Computed properties of SrCa2Ga2As4 (C2/m)

This crystal was built from Sr3In2As4 (C2/m) by replacing 66.7% of the Sr by Ca in an ordered pattern, then replacing In by Ga.

How was it computed?
The geometry is from r2SCAN (500 eV cutoff) under symmetry constraints. Values from the hybrid HSE06, PBEsol and the machine-learned potential PET-OMat-S follow a separate relaxation.

Computing times, on virtual CPUs of a shared AMD EPYC server
Method | k-points | One run
r2SCAN | 8×8×8 | 2.2 min on 2 CPUs
PBEsol | 8×8×8 | 2.8 min on 1 CPU
r2SCAN (second run) | 8×8×8 | 1.9 min on 2 CPUs
HSE06 | 8×8×8 | 62 s on 16 CPUs
HISS | 8×8×8 | 74 s on 16 CPUs
PET-OMat-S | n/a | under 1 s on 1 CPU
One run is the wall time to compute the 9-atom cell from scratch, at fixed geometry with those k-points, plus any analysis of its bands, orbitals and charges, which differs between methods.

The density of states is a broadened average over interpolated bands, and can be 20% or more from the value at the Fermi level itself.

Where are the atoms?
The crystal is monoclinic (C2/m). Its primitive cell in extended XYZ format, in Å:
9
Lattice="0 -4.1678 0 -7.0558 2.0839 0.0029 -0.1101 2.0839 -8.1429" pbc="T T T"
As -1.248 -2.084 -5.162
As -5.918 2.084 -2.978
As -2.051 -2.084 -1.018
As -5.115 2.084 -7.122
Sr 0 0 0
Ca -3.209 0 -6.413
Ca -3.957 0 -1.727
Ga -0.433 -2.084 -2.809
Ga -6.733 2.084 -5.331

What does the calculation predict?
Property | r2SCAN | HSE06 | PBEsol | PET-OMat-S
Band gap (eV) | 0.12 | 0.45 | 0.00 | n/a
Formation energy (eV/atom) | −0.980 | −0.925 | −0.805 | −0.801
Volume per atom (Å³) | 26.61 | 26.84 | 25.58 | 27.19
Bulk modulus (GPa) | n/a | n/a | n/a | 33
Density of states at E_F (states/eV per atom) | n/a | n/a | 0.07 | n/a
Highest phonon at Γ (cm⁻¹) | 257 | n/a | 250 | 241

What is known of its stability?
At 0 K, r2SCAN finds no imaginary vibration at the zone centre.